Crystal record: MgBiO3 (R3)

The starting structure is a calculated one from the Alexandria database (agm002171695).

Structure relaxed by r2SCAN in our DFT code. Relaxed separately: PBEsol (our DFT code), the machine-learned potential MACE-MPA-0 and the hybrid HSE06 (our DFT code).

Computing times, on virtual CPUs of a shared AMD EPYC server
Method | k-points | One run
r2SCAN (our DFT code) | 6×6×6 | 45 s on 1 CPU
r2SCAN (VASP) | 6×6×6 | not given
PBEsol (our DFT code) | 6×6×6 | 32 s on 1 CPU
SCAN+rVV10 (VASP) | 6×6×6 | not given
LAK (VASP) | 6×6×6 | not given
HISS (our DFT code) | 2×2×2 | 21 s on 1 CPU
HSE06 (our DFT code) | 2×2×2 | 19 s on 1 CPU
HSE06 (VASP) | 2×2×2 | not given
MACE-MPA-0 | n/a | under 1 s on 1 CPU
One run is the wall time to compute the 10-atom cell from scratch, at fixed geometry with those k-points, plus any analysis of its bands, orbitals and charges, which differs between methods. Semilocal runs correct the energies, forces and stresses of HISS (our DFT code), HSE06 (our DFT code) and HSE06 (VASP) for a coarse k-mesh, and a single run's time leaves them out.

Method | Formation energy (eV/atom) | Bulk modulus (GPa) | Shear modulus (GPa)
r2SCAN | −1.776 | n/a | n/a
PBEsol | −1.690 | 116 | 55
MACE-MPA-0 | −1.800 | 111 | 52
HSE06 | −1.583 | n/a | n/a

At 0 K, PBEsol finds no imaginary vibration at the zone centre.

The crystal is trigonal (R3). Its primitive cell in fractional coordinates:
a, b, c = 5.718, 5.718, 5.718 Å; α, β, γ = 57.98°, 57.98°, 57.98°
O 0.4369 0.8277 0.1068
O 0.8277 0.1068 0.4369
O 0.1068 0.4369 0.8277
O 0.5684 0.3671 0.9243
O 0.3671 0.9243 0.5684
O 0.9243 0.5684 0.3671
Mg 0.514 0.514 0.514
Mg 0.2223 0.2223 0.2223
Bi 0.9969 0.9969 0.9969
Bi 0.7231 0.7231 0.7231

Mg has 6 O at 2.04 to 2.19 Å; Bi has 6 O at 2.10 to 2.47 Å.